Relaxed structures: ZrRh6Al

Biaxial strain was applied to ZrRh6Al in the (001) plane. Positive strain is tensile. The atoms and the rest of the lattice relaxed, so that the only stress is the imposed one.

ZrRh6Al (P4/mmm), -2% biaxial strain in the (001) plane, relaxed in r2SCAN (VASP):
{"group": "P4/mmm", "cell": {"a": 5.38, "c": 3.941}, "sites": [["Al", "1c", 0.5, 0.5, 0], ["Rh", "2f", 0, 0.5, 0], ["Rh", "4k", 0.2579, 0.2579, 0.5], ["Zr", "1a", 0, 0, 0]]}

ZrRh6Al (P4/mmm), -2% biaxial strain in the (001) plane, relaxed in PBEsol (VASP):
{"group": "P4/mmm", "cell": {"a": 5.349, "c": 3.916}, "sites": [["Al", "1c", 0.5, 0.5, 0], ["Rh", "2f", 0, 0.5, 0], ["Rh", "4k", 0.2573, 0.2573, 0.5], ["Zr", "1a", 0, 0, 0]]}

ZrRh6Al (P4/mmm), -1% biaxial strain in the (001) plane, relaxed in r2SCAN (VASP):
{"group": "P4/mmm", "cell": {"a": 5.434, "c": 3.893}, "sites": [["Al", "1c", 0.5, 0.5, 0], ["Rh", "2f", 0, 0.5, 0], ["Rh", "4k", 0.2586, 0.2586, 0.5], ["Zr", "1a", 0, 0, 0]]}

ZrRh6Al (P4/mmm), -1% biaxial strain in the (001) plane, relaxed in PBEsol (VASP):
{"group": "P4/mmm", "cell": {"a": 5.403, "c": 3.869}, "sites": [["Al", "1c", 0.5, 0.5, 0], ["Rh", "2f", 0, 0.5, 0], ["Rh", "4k", 0.258, 0.258, 0.5], ["Zr", "1a", 0, 0, 0]]}

ZrRh6Al (P4/mmm), +1% biaxial strain in the (001) plane, relaxed in r2SCAN (VASP):
{"group": "P4/mmm", "cell": {"a": 5.544, "c": 3.803}, "sites": [["Al", "1c", 0.5, 0.5, 0], ["Rh", "2f", 0, 0.5, 0], ["Rh", "4k", 0.2601, 0.2601, 0.5], ["Zr", "1a", 0, 0, 0]]}

ZrRh6Al (P4/mmm), +1% biaxial strain in the (001) plane, relaxed in PBEsol (VASP):
{"group": "P4/mmm", "cell": {"a": 5.512, "c": 3.778}, "sites": [["Al", "1c", 0.5, 0.5, 0], ["Rh", "2f", 0, 0.5, 0], ["Rh", "4k", 0.2595, 0.2595, 0.5], ["Zr", "1a", 0, 0, 0]]}

ZrRh6Al (P4/mmm), +2% biaxial strain in the (001) plane, relaxed in r2SCAN (VASP):
{"group": "P4/mmm", "cell": {"a": 5.599, "c": 3.759}, "sites": [["Al", "1c", 0.5, 0.5, 0], ["Rh", "2f", 0, 0.5, 0], ["Rh", "4k", 0.2609, 0.2609, 0.5], ["Zr", "1a", 0, 0, 0]]}

ZrRh6Al (P4/mmm), +2% biaxial strain in the (001) plane, relaxed in PBEsol (VASP):
{"group": "P4/mmm", "cell": {"a": 5.567, "c": 3.734}, "sites": [["Al", "1c", 0.5, 0.5, 0], ["Rh", "2f", 0, 0.5, 0], ["Rh", "4k", 0.2602, 0.2602, 0.5], ["Zr", "1a", 0, 0, 0]]}

ZrRh6Al (P4/mmm), +2% biaxial strain in the (001) plane, other dimensions held, relaxed in r2SCAN (VASP):
{"group": "P4/mmm", "cell": {"a": 5.599, "c": 3.847}, "sites": [["Al", "1c", 0.5, 0.5, 0], ["Rh", "2f", 0, 0.5, 0], ["Rh", "4k", 0.2604, 0.2604, 0.5], ["Zr", "1a", 0, 0, 0]]}

ZrRh6Al (P4/mmm), +2% biaxial strain in the (001) plane, other dimensions held, relaxed in PBEsol (VASP):
{"group": "P4/mmm", "cell": {"a": 5.567, "c": 3.822}, "sites": [["Al", "1c", 0.5, 0.5, 0], ["Rh", "2f", 0, 0.5, 0], ["Rh", "4k", 0.2597, 0.2597, 0.5], ["Zr", "1a", 0, 0, 0]]}
